Relaxed structures: Ge3Sn2C3

A uniaxial stress strained Ge3Sn2C3 along [0001]. Positive strain is tensile. Indices refer to the conventional cell of the ordered crystal (P3m1). The atoms and the rest of the lattice relaxed, so that the only stress is the imposed one.

Ge3Sn2C3 (P3m1), unstable to distortion according to a learned potential, relaxed in rev-vdW-DF2 (VASP):
{"group": "P3m1", "cell": {"a": 3.003, "c": 16.786}, "sites": [["C", "1a", 0, 0, 0.3932], ["C", "1b", "1/3", "2/3", 0.3659], ["C", "1c", "2/3", "1/3", 0.8395], ["Ge", "1a", 0, 0, 0.5165], ["Ge", "1a", 0, 0, 0.8849], ["Ge", "1b", "1/3", "2/3", 0.2424], ["Sn", "1a", 0, 0, 0.0501], ["Sn", "1c", "2/3", "1/3", 0.7074]]}

Ge3Sn2C3 (P3m1), +1.2% uniaxial strain along [0001], relaxed in rev-vdW-DF2 (VASP):
{"group": "P3m1", "cell": {"a": 3.002, "c": 16.987}, "sites": [["C", "1a", 0, 0, 0.3933], ["C", "1b", "1/3", "2/3", 0.3662], ["C", "1c", "2/3", "1/3", 0.8394], ["Ge", "1a", 0, 0, 0.5155], ["Ge", "1a", 0, 0, 0.8846], ["Ge", "1b", "1/3", "2/3", 0.2439], ["Sn", "1a", 0, 0, 0.0483], ["Sn", "1c", "2/3", "1/3", 0.7087]]}

Ge3Sn2C3 (P3m1), +2.4% uniaxial strain along [0001], relaxed in rev-vdW-DF2 (VASP):
{"group": "P3m1", "cell": {"a": 3.002, "c": 17.189}, "sites": [["C", "1a", 0, 0, 0.3931], ["C", "1b", "1/3", "2/3", 0.3663], ["C", "1c", "2/3", "1/3", 0.8397], ["Ge", "1a", 0, 0, 0.5141], ["Ge", "1a", 0, 0, 0.8845], ["Ge", "1b", "1/3", "2/3", 0.2452], ["Sn", "1a", 0, 0, 0.0466], ["Sn", "1c", "2/3", "1/3", 0.7104]]}

Ge3Sn2C3 (P3m1), +3.6% uniaxial strain along [0001], relaxed in rev-vdW-DF2 (VASP):
{"group": "P3m1", "cell": {"a": 3.001, "c": 17.39}, "sites": [["C", "1a", 0, 0, 0.3941], ["C", "1b", "1/3", "2/3", 0.3675], ["C", "1c", "2/3", "1/3", 0.8387], ["Ge", "1a", 0, 0, 0.5139], ["Ge", "1a", 0, 0, 0.8833], ["Ge", "1b", "1/3", "2/3", 0.2477], ["Sn", "1a", 0, 0, 0.0438], ["Sn", "1c", "2/3", "1/3", 0.7109]]}

Ge3Sn2C3 (P3m1), +3.6% uniaxial strain along [0001], other dimensions held, relaxed in rev-vdW-DF2 (VASP):
{"group": "P3m1", "cell": {"a": 3.003, "c": 17.39}, "sites": [["C", "1a", 0, 0, 0.394], ["C", "1b", "1/3", "2/3", 0.3675], ["C", "1c", "2/3", "1/3", 0.8389], ["Ge", "1a", 0, 0, 0.5138], ["Ge", "1a", 0, 0, 0.8833], ["Ge", "1b", "1/3", "2/3", 0.2477], ["Sn", "1a", 0, 0, 0.0438], ["Sn", "1c", "2/3", "1/3", 0.711]]}
